Relaxed structures: ZrGeO4

Films of ZrGeO4 with (100) faces were cut to different thicknesses. Each has the bulk's composition, and bare surfaces. Indices refer to the conventional cell of the ordered crystal (I-4m2). The in-plane lattice was held at the bulk's, and all atoms relaxed.

The (100) surface of ZrGeO4 (I-4m2), 3.9 Å film, relaxed in PBE (GPAW):
12
Lattice="3.8517 0 0 0 10.3123 0 0 0 14.9297" pbc="T T F"
O 0 9.243 5.906
O 1.926 3.443 6.439
O 1.926 7.256 6.698
Ge 0 7.703 6.886
O 0 5.857 7.196
Zr 1.926 5.168 7.365
Zr 0 0.012 7.565
O 1.926 0.701 7.734
Ge 1.926 2.547 8.043
O 0 2.1 8.231
O 0 8.6 8.49
O 1.926 4.087 9.024

The (100) surface of ZrGeO4 (I-4m2), 5.8 Å film, relaxed in PBE (GPAW):
18
Lattice="3.8517 0 0 0 10.3123 0 0 0 16.8594" pbc="T T F"
O 0 5.794 6.075
O 1.926 7.348 6.207
O 0 9.467 6.488
Zr 1.926 5.185 6.56
Ge 0 7.698 6.581
O 1.926 3.251 6.878
O 1.926 0.476 8.43
O 0 1.951 8.43
Ge 1.926 2.325 8.43
O 1.926 5.538 8.43
O 0 7.814 8.43
Zr 0 10.111 8.43
O 1.926 3.251 9.982
Zr 1.926 5.185 10.3
Ge 0 7.698 10.278
O 0 9.467 10.371
O 1.926 7.348 10.652
O 0 5.794 10.784

The (100) surface of ZrGeO4 (I-4m2), 7.7 Å film, relaxed in PBE (GPAW):
24
Lattice="3.8517 0 0 0 10.3123 0 0 0 18.789" pbc="T T F"
O 0 5.805 6.283
O 0 9.349 6.387
O 1.926 3.144 6.576
Zr 1.926 5.116 6.71
O 1.926 7.285 6.673
Ge 0 7.637 6.858
O 1.926 0.656 8.131
Zr 0 0.002 8.156
O 0 2.18 8.301
Ge 1.926 2.523 8.292
O 1.926 4.902 8.59
O 0 8.12 8.653
O 1.926 2.964 10.136
O 0 10.058 10.199
O 1.926 7.336 10.488
Ge 0 7.679 10.497
Zr 1.926 5.158 10.633
O 0 5.812 10.658
Ge 1.926 2.481 11.931
O 0 2.129 12.116
Zr 0 10.272 12.079
O 0 8.301 12.213
O 1.926 4.192 12.402
O 1.926 0.648 12.506
